Relaxed structures: Mg3Al4

Biaxial strain was applied to Mg3Al4 in the (001) plane. Positive strain is tensile. Indices refer to the conventional cell of the ordered crystal (C2/m). On the cubic axes of the simpler crystal in which Mg and Al aren't told apart, (001) is of the type {311}. The atoms and the rest of the lattice relaxed, so that the only stress is the imposed one.

Mg3Al4 (C2/m), -1% biaxial strain in the (001) plane, relaxed in LDA:
{"group": "C2/m", "cell": {"a": 9.682, "b": 2.915, "c": 8.897, "beta": 95.27}, "sites": [["Al", "4i", 0.147, 0, 0.5731], ["Al", "4i", 0.2141, 0.5, 0.8554], ["Mg", "2a", 0, 0, 0], ["Mg", "4i", 0.0712, 0.5, 0.2913]]}

Mg3Al4 (C2/m), +1% biaxial strain in the (001) plane, relaxed in LDA:
{"group": "C2/m", "cell": {"a": 9.877, "b": 2.974, "c": 8.758, "beta": 94.87}, "sites": [["Al", "4i", 0.1509, 0, 0.5764], ["Al", "4i", 0.2157, 0.5, 0.8571], ["Mg", "2a", 0, 0, 0], ["Mg", "4i", 0.0691, 0.5, 0.2943]]}

Mg3Al4 (C2/m), +2% biaxial strain in the (001) plane, relaxed in LDA:
{"group": "C2/m", "cell": {"a": 9.976, "b": 3.003, "c": 8.661, "beta": 94.39}, "sites": [["Al", "4i", 0.155, 0, 0.5793], ["Al", "4i", 0.2174, 0.5, 0.8583], ["Mg", "2a", 0, 0, 0], ["Mg", "4i", 0.0667, 0.5, 0.2974]]}

Mg3Al4 (C2/m), +2% biaxial strain in the (001) plane, other dimensions held, relaxed in LDA:
{"group": "C2/m", "cell": {"a": 9.975, "b": 3.003, "c": 8.841, "beta": 95.26}, "sites": [["Al", "4i", 0.1511, 0, 0.5765], ["Al", "4i", 0.2157, 0.5, 0.857], ["Mg", "2a", 0, 0, 0], ["Mg", "4i", 0.069, 0.5, 0.2947]]}
